Relaxed structures: HfGeO4

In HfGeO4, every O atom was replaced by S or Se. Each began in the structure of HfGeO4, and the atoms and the lattice relaxed within its symmetry.

HfGeSe4 (I41/a), relaxed in HISS:
{"group": "I4_1/a", "origin": 2, "cell": {"a": 6.215, "c": 13.864}, "sites": [["Ge", "4a", 0, 0.25, 0.125], ["Hf", "4b", 0, 0.25, 0.625], ["Se", "16f", 0.1845, 0.0245, 0.7871]]}
